Orthorhombic YCoAlGa from first principles

YCoAlGa was modelled from YNiGa2 (Cmcm) by replacing 50% of the Ga by Al in an ordered pattern, then replacing Ni by Co.

The geometry is from r2SCAN (500 eV cutoff) under symmetry constraints. Values from the hybrid HSE06 and PBEsol follow a separate relaxation.

Computing times, on virtual CPUs of a shared AMD EPYC server
Method | k-points | One run
r2SCAN | 9×9×5 | 93 s on 1 CPU
PBEsol | 9×9×5 | 56 s on 1 CPU
HSE06 | 7×7×4 | 1.7 min on 4 CPUs
PBEsol+DMFT (w2dynamics) | 10×10×6 | not given
One run is the wall time to compute the 8-atom cell from scratch, at fixed geometry with those k-points, plus any analysis of its bands, orbitals and charges, which differs between methods. DMFT's k-points and times are for primitive cells, which can have fewer atoms, and one run covers its bands and all the iterations of its loop.

The properties listed below are for a state with no moment on Co. HSE06 tends to make a metal's bands too wide and its moments too large, so a GGA is often nearer to measurement. The density of states is a broadened average over interpolated bands, and can be 20% or more from the value at the Fermi level itself.

data_YCoAlGa
_symmetry_space_group_name_H-M 'Cmc21'
_symmetry_Int_Tables_number 36
_cell_length_a 3.985
_cell_length_b 10.12
_cell_length_c 6.892
_cell_angle_alpha 90
_cell_angle_beta 90
_cell_angle_gamma 90
loop_
_atom_site_label
_atom_site_fract_x
_atom_site_fract_y
_atom_site_fract_z
Co1 0 0.2157 0.2524
Al1 0 0.6649 0.4428
Ga1 0 0.6583 0.0548
Y1 0 0.0602 0.7499

At 0 K, PBEsol finds no imaginary vibration at the zone centre.

Property | Method and value
Formation energy (eV/atom) | r2SCAN gives −0.517, HSE06 gives −0.430, PBEsol gives −0.568
Volume per atom (Å³) | r2SCAN gives 17.37, HSE06 gives 17.29, PBEsol gives 16.92
Bulk modulus (GPa) | r2SCAN gives 98, HSE06 gives 98, PBEsol gives 98
Density of states at E_F (states/eV per atom) | r2SCAN gives 0.72, HSE06 gives 0.55, PBEsol gives 0.76
Shear modulus (GPa) | r2SCAN gives 49, PBEsol gives 45
Debye temperature from elasticity (K) | r2SCAN gives 371, PBEsol gives 355

It has no band gap in r2SCAN, and the states at the Fermi level are mainly Co d and Y d. It has none in HSE06 either. Dynamical mean-field theory (PBEsol+DMFT in w2dynamics; U = 7.3 eV and J = 0.88 eV on Co d) describes the paramagnet at 600 K. Such results depend on U and J. The paramagnet is a Fermi liquid. It has a mass enhancement of 1.2 and no large unscreened d moment.